Crystal record: Ni6AuZn5 (P2/m)

The starting structure is a calculated one from the Alexandria database (agm006133184).

How was it computed?
The geometry is from r2SCAN (our DFT code, 500 eV cutoff) under symmetry constraints. Single-point runs followed with the hybrid HSE06 (our DFT code). Values from PBEsol (our DFT code) and the machine-learned potential MACE-MPA-0 follow a separate relaxation.

Computing times, on virtual CPUs of a shared AMD EPYC server
Method | k-points | One run
r2SCAN (our DFT code) | 8×7×6 | 2.2 min on 2 CPUs
r2SCAN (VASP) | 8×7×6 | not given
PBEsol (our DFT code) | 8×7×6 | 1.9 min on 1 CPU
r2SCAN+rVV10 (our DFT code) | 8×7×6 | 1.8 min on 1 CPU
HSE06 (our DFT code) | 8×7×6 | 3.1 min on 12 CPUs
HSE12 (our DFT code) | 8×7×6 | 79 s on 12 CPUs
MACE-MPA-0 | n/a | under 1 s on 1 CPU
One run is the wall time to compute the 12-atom cell from scratch, at fixed geometry with those k-points, plus any analysis of its bands, orbitals and charges, which differs between methods.

The properties listed below are for a state with no moment on Ni. HSE06 tends to make a metal's bands too wide and its moments too large, so a GGA is often nearer to measurement. The density of states is a broadened average over interpolated bands, and can be 20% or more from the value at the Fermi level itself.

What does the calculation predict?
Formation energy (eV/atom): r2SCAN gives −0.186, PBEsol gives −0.216, MACE-MPA-0 gives −0.190
Volume per atom (Å³): r2SCAN gives 12.01, PBEsol gives 11.89, MACE-MPA-0 gives 12.52
Bulk modulus (GPa): PBEsol gives 177, MACE-MPA-0 gives 148
Density of states within 0.4 eV of E_F (states/eV per atom): r2SCAN gives 0.43, HSE06 gives 0.25, PBEsol gives 0.46
Shear modulus (GPa): PBEsol gives 62, MACE-MPA-0 gives 51
Debye temperature from elasticity (K): PBEsol gives 362, MACE-MPA-0 gives 330

It has no band gap in r2SCAN, and the states at the Fermi level are mainly Ni d. It has none in HSE06 or HSE12 either.

What is known of its stability?
At 0 K, PBEsol finds no imaginary vibration at the zone centre.

Where are the atoms?
The crystal is monoclinic (P2/m). Its primitive cell in extended XYZ format, in Å:
12
Lattice="4.2294 0 -0.0524 0 5.458 0 -0.9268 0 6.2527" pbc="T T T"
Ni 0 1.442 0
Ni 0 4.016 0
Ni 0.739 1.39 4.085
Ni 2.564 4.068 2.116
Ni 2.564 1.39 2.116
Ni 0.739 4.068 4.085
Zn 2.115 2.729 -0.026
Zn 0.42 0 2.058
Zn 2.883 0 4.143
Zn 0.433 2.729 2.061
Zn 2.869 2.729 4.139
Au 2.115 0 -0.026